Relaxed structures: Sr2Ag4SnGe3

In Sr2Ag4SnGe3, one Ag atom in 12 (site 1 of 3) was replaced by Li, Pd or Pb. All runs used one cell of 30 atoms, in which the atoms and the lattice relaxed.

Sr2Ag4SnGe3 (C222), relaxed in r2SCAN:
{"group": "C222", "cell": {"a": 6.259, "b": 6.287, "c": 11.469}, "sites": [["Ag", "2a", 0, 0, 0], ["Ag", "2b", 0, 0.5, 0], ["Ag", "4k", 0.25, 0.25, 0.647], ["Ge", "2d", 0, 0, 0.5], ["Ge", "4k", 0.25, 0.25, 0.8704], ["Sn", "2c", 0, 0.5, 0.5], ["Sr", "4k", 0.25, 0.25, 0.2366]]}

Sr2Ag4SnGe3 (C222), relaxed in PBEsol:
{"group": "C222", "cell": {"a": 6.202, "b": 6.23, "c": 11.34}, "sites": [["Ag", "2a", 0, 0, 0], ["Ag", "2b", 0, 0.5, 0], ["Ag", "4k", 0.25, 0.25, 0.6472], ["Ge", "2d", 0, 0, 0.5], ["Ge", "4k", 0.25, 0.25, 0.8711], ["Sn", "2c", 0, 0.5, 0.5], ["Sr", "4k", 0.25, 0.25, 0.2365]]}

Sr2Ag4SnGe3 (C222), relaxed in HSE06:
{"group": "C222", "cell": {"a": 6.261, "b": 6.284, "c": 11.588}, "sites": [["Ag", "2a", 0, 0, 0], ["Ag", "2b", 0, 0.5, 0], ["Ag", "4k", 0.25, 0.25, 0.648], ["Ge", "2d", 0, 0, 0.5], ["Ge", "4k", 0.25, 0.25, 0.8705], ["Sn", "2c", 0, 0.5, 0.5], ["Sr", "4k", 0.25, 0.25, 0.2355]]}

Sr2Ag4SnGe3 (C222), relaxed in HSEsol:
{"group": "C222", "cell": {"a": 6.181, "b": 6.203, "c": 11.43}, "sites": [["Ag", "2a", 0, 0, 0], ["Ag", "2b", 0, 0.5, 0], ["Ag", "4k", 0.25, 0.25, 0.6477], ["Ge", "2d", 0, 0, 0.5], ["Ge", "4k", 0.25, 0.25, 0.8706], ["Sn", "2c", 0, 0.5, 0.5], ["Sr", "4k", 0.25, 0.25, 0.236]]}

Li substituting for Ag (site 1 of 3) in Sr2Ag4SnGe3 (C222), 1 in 12, relaxed in r2SCAN:
{"group": "C222", "cell": {"a": 6.252, "b": 18.819, "c": 11.484}, "sites": [["Ag", "2b", 0, 0.5, 0], ["Ag", "4g", 0, 0.1644, 0], ["Ag", "4g", 0, 0.3333, 0], ["Ag", "4k", 0.25, 0.25, 0.3517], ["Ag", "8l", 0.2488, 0.4161, 0.6474], ["Ge", "2d", 0, 0, 0.5], ["Ge", "4h", 0, 0.3327, 0.5], ["Ge", "4k", 0.25, 0.25, 0.1278], ["Ge", "8l", 0.2487, 0.4169, 0.8707], ["Li", "2a", 0, 0, 0], ["Sn", "2c", 0, 0.5, 0.5], ["Sn", "4h", 0, 0.1668, 0.5], ["Sr", "4k", 0.25, 0.25, 0.7641], ["Sr", "8l", 0.2497, 0.0829, 0.2366]]}

Li substituting for Ag (site 1 of 3) in Sr2Ag4SnGe3 (C222), 1 in 12, relaxed in PBEsol:
{"group": "C222", "cell": {"a": 6.196, "b": 18.643, "c": 11.356}, "sites": [["Ag", "2b", 0, 0.5, 0], ["Ag", "4g", 0, 0.1644, 0], ["Ag", "4g", 0, 0.3333, 0], ["Ag", "4k", 0.25, 0.25, 0.3516], ["Ag", "8l", 0.2489, 0.4162, 0.6476], ["Ge", "2d", 0, 0, 0.5], ["Ge", "4h", 0, 0.3328, 0.5], ["Ge", "4k", 0.25, 0.25, 0.1273], ["Ge", "8l", 0.2487, 0.4169, 0.8713], ["Li", "2a", 0, 0, 0], ["Sn", "2c", 0, 0.5, 0.5], ["Sn", "4h", 0, 0.1668, 0.5], ["Sr", "4k", 0.25, 0.25, 0.7641], ["Sr", "8l", 0.2497, 0.083, 0.2367]]}

Li substituting for Ag (site 1 of 3) in Sr2Ag4SnGe3 (C222), 1 in 12, relaxed in HSE06:
{"group": "C222", "cell": {"a": 6.252, "b": 18.792, "c": 11.614}, "sites": [["Ag", "2b", 0, 0.5, 0], ["Ag", "4g", 0, 0.1645, 0], ["Ag", "4g", 0, 0.3335, 0], ["Ag", "4k", 0.25, 0.25, 0.3506], ["Ag", "8l", 0.2487, 0.416, 0.6485], ["Ge", "2d", 0, 0, 0.5], ["Ge", "4h", 0, 0.3327, 0.5], ["Ge", "4k", 0.25, 0.25, 0.1276], ["Ge", "8l", 0.2492, 0.4169, 0.8707], ["Li", "2a", 0, 0, 0], ["Sn", "2c", 0, 0.5, 0.5], ["Sn", "4h", 0, 0.1669, 0.5], ["Sr", "4k", 0.25, 0.25, 0.7653], ["Sr", "8l", 0.2496, 0.0828, 0.2353]]}

Pd substituting for Ag (site 1 of 3) in Sr2Ag4SnGe3 (C222), 1 in 12, relaxed in r2SCAN:
{"group": "C222", "cell": {"a": 6.26, "b": 18.846, "c": 11.404}, "sites": [["Ag", "2b", 0, 0.5, 0], ["Ag", "4g", 0, 0.1668, 0], ["Ag", "4g", 0, 0.3348, 0], ["Ag", "4k", 0.25, 0.25, 0.354], ["Ag", "8l", 0.2484, 0.0825, 0.6497], ["Ge", "2d", 0, 0, 0.5], ["Ge", "4h", 0, 0.3344, 0.5], ["Ge", "4k", 0.25, 0.25, 0.1295], ["Ge", "8l", 0.2373, 0.0791, 0.8757], ["Pd", "2a", 0, 0, 0], ["Sn", "2c", 0, 0.5, 0.5], ["Sn", "4h", 0, 0.1658, 0.5], ["Sr", "4k", 0.25, 0.25, 0.7642], ["Sr", "8l", 0.2465, 0.4154, 0.2367]]}

Pd substituting for Ag (site 1 of 3) in Sr2Ag4SnGe3 (C222), 1 in 12, relaxed in PBEsol:
{"group": "C222", "cell": {"a": 6.202, "b": 18.674, "c": 11.282}, "sites": [["Ag", "2b", 0, 0.5, 0], ["Ag", "4g", 0, 0.1663, 0], ["Ag", "4g", 0, 0.3351, 0], ["Ag", "4k", 0.25, 0.25, 0.3531], ["Ag", "8l", 0.2489, 0.0829, 0.6494], ["Ge", "2d", 0, 0, 0.5], ["Ge", "4h", 0, 0.334, 0.5], ["Ge", "4k", 0.25, 0.25, 0.128], ["Ge", "8l", 0.2386, 0.0793, 0.8754], ["Pd", "2a", 0, 0, 0], ["Sn", "2c", 0, 0.5, 0.5], ["Sn", "4h", 0, 0.1661, 0.5], ["Sr", "4k", 0.25, 0.25, 0.7645], ["Sr", "8l", 0.247, 0.4156, 0.2368]]}

Pd substituting for Ag (site 1 of 3) in Sr2Ag4SnGe3 (C222), 1 in 12, relaxed in HSE06:
{"group": "C222", "cell": {"a": 6.263, "b": 18.854, "c": 11.51}, "sites": [["Ag", "2b", 0, 0.5, 0], ["Ag", "4g", 0, 0.167, 0], ["Ag", "4g", 0, 0.3347, 0], ["Ag", "4k", 0.25, 0.25, 0.3534], ["Ag", "8l", 0.2477, 0.0823, 0.6508], ["Ge", "2d", 0, 0, 0.5], ["Ge", "4h", 0, 0.3345, 0.5], ["Ge", "4k", 0.25, 0.25, 0.1296], ["Ge", "8l", 0.2356, 0.0785, 0.8764], ["Pd", "2a", 0, 0, 0], ["Sn", "2c", 0, 0.5, 0.5], ["Sn", "4h", 0, 0.1657, 0.5], ["Sr", "4k", 0.25, 0.25, 0.7654], ["Sr", "8l", 0.2458, 0.4151, 0.2356]]}

Pb substituting for Ag (site 1 of 3) in Sr2Ag4SnGe3 (C222), 1 in 12, relaxed in r2SCAN:
{"group": "C222", "cell": {"a": 6.299, "b": 19.024, "c": 11.528}, "sites": [["Ag", "2b", 0, 0.5, 0], ["Ag", "4g", 0, 0.1708, 0], ["Ag", "4g", 0, 0.3325, 0], ["Ag", "4k", 0.25, 0.25, 0.3544], ["Ag", "8l", 0.2453, 0.0821, 0.6439], ["Ge", "2d", 0, 0, 0.5], ["Ge", "4h", 0, 0.3342, 0.5], ["Ge", "4k", 0.25, 0.25, 0.1312], ["Ge", "8l", 0.2391, 0.4118, 0.8647], ["Pb", "2a", 0, 0, 0], ["Sn", "2c", 0, 0.5, 0.5], ["Sn", "4h", 0, 0.1673, 0.5], ["Sr", "4k", 0.25, 0.25, 0.7604], ["Sr", "8l", 0.2483, 0.4156, 0.2426]]}

Pb substituting for Ag (site 1 of 3) in Sr2Ag4SnGe3 (C222), 1 in 12, relaxed in PBEsol:
{"group": "C222", "cell": {"a": 6.25, "b": 18.872, "c": 11.377}, "sites": [["Ag", "2b", 0, 0.5, 0], ["Ag", "4g", 0, 0.1698, 0], ["Ag", "4g", 0, 0.332, 0], ["Ag", "4k", 0.25, 0.25, 0.3542], ["Ag", "8l", 0.2459, 0.0823, 0.6435], ["Ge", "2d", 0, 0, 0.5], ["Ge", "4h", 0, 0.3339, 0.5], ["Ge", "4k", 0.25, 0.25, 0.1304], ["Ge", "8l", 0.2366, 0.4113, 0.8649], ["Pb", "2a", 0, 0, 0], ["Sn", "2c", 0, 0.5, 0.5], ["Sn", "4h", 0, 0.1674, 0.5], ["Sr", "4k", 0.25, 0.25, 0.7603], ["Sr", "8l", 0.2493, 0.4157, 0.2426]]}

Pb substituting for Ag (site 1 of 3) in Sr2Ag4SnGe3 (C222), 1 in 12, relaxed in HSE06:
{"group": "C222", "cell": {"a": 6.29, "b": 18.97, "c": 11.674}, "sites": [["Ag", "2b", 0, 0.5, 0], ["Ag", "4g", 0, 0.1704, 0], ["Ag", "4g", 0, 0.3332, 0], ["Ag", "4k", 0.25, 0.25, 0.3528], ["Ag", "8l", 0.2447, 0.0819, 0.6456], ["Ge", "2d", 0, 0, 0.5], ["Ge", "4h", 0, 0.3345, 0.5], ["Ge", "4k", 0.25, 0.25, 0.1308], ["Ge", "8l", 0.2407, 0.4122, 0.865], ["Pb", "2a", 0, 0, 0], ["Sn", "2c", 0, 0.5, 0.5], ["Sn", "4h", 0, 0.1672, 0.5], ["Sr", "4k", 0.25, 0.25, 0.7629], ["Sr", "8l", 0.2481, 0.4157, 0.2408]]}

Pb substituting for Ag (site 1 of 3) in Sr2Ag4SnGe3 (C222), 1 in 12, relaxed in HSEsol:
{"group": "C222", "cell": {"a": 6.21, "b": 18.721, "c": 11.519}, "sites": [["Ag", "2b", 0, 0.5, 0], ["Ag", "4g", 0, 0.1703, 0], ["Ag", "4g", 0, 0.3329, 0], ["Ag", "4k", 0.25, 0.25, 0.353], ["Ag", "8l", 0.2452, 0.082, 0.6454], ["Ge", "2d", 0, 0, 0.5], ["Ge", "4h", 0, 0.3344, 0.5], ["Ge", "4k", 0.25, 0.25, 0.1308], ["Ge", "8l", 0.2397, 0.4119, 0.865], ["Pb", "2a", 0, 0, 0], ["Sn", "2c", 0, 0.5, 0.5], ["Sn", "4h", 0, 0.1672, 0.5], ["Sr", "4k", 0.25, 0.25, 0.7624], ["Sr", "8l", 0.2485, 0.4158, 0.2409]]}
